Relaxed structures: Fe2CoNi

In Fe2CoNi, every Ni atom was replaced by Mn, Pd or Pt. Each began in the structure of Fe2CoNi, and the atoms and the lattice relaxed within its symmetry.

Fe2CoNi (Imm2), spin-polarized, relaxed in r2SCAN+rVV10:
{"group": "Imm2", "cell": {"a": 2.424, "b": 8.218, "c": 4.503}, "sites": [["Co", "2b", 0, 0.5, 0.6506], ["Fe", "4d", 0, 0.2575, 0.3526], ["Ni", "2a", 0, 0, 0.6441]]}

Fe2CoMn (Imm2), relaxed in PBE (doubtful):
{"group": "Imm2", "cell": {"a": 2.461, "b": 7.821, "c": 4.286}, "sites": [["Co", "2b", 0, 0.5, 0.3328], ["Fe", "4d", 0, 0.2508, 0.6667], ["Mn", "2a", 0, 0, 0.3339]]}

Fe2CoPt (Immm), spin-polarized, relaxed in r2SCAN+rVV10:
{"group": "Immm", "cell": {"a": 2.861, "b": 4.211, "c": 8.341}, "sites": [["Co", "2c", 0, 0, 0.5], ["Fe", "4j", 0, 0.5, 0.2381], ["Pt", "2a", 0, 0, 0]]}

Fe2CoPd (Imm2), held on the lattice of Fe2CoNi, spin-polarized, relaxed in PBE:
{"group": "Imm2", "cell": {"a": 2.47, "b": 8.288, "c": 4.423}, "sites": [["Co", "2b", 0, 0.5, 0.6617], ["Fe", "4d", 0, 0.2448, 0.3348], ["Pd", "2a", 0, 0, 0.6686]]}
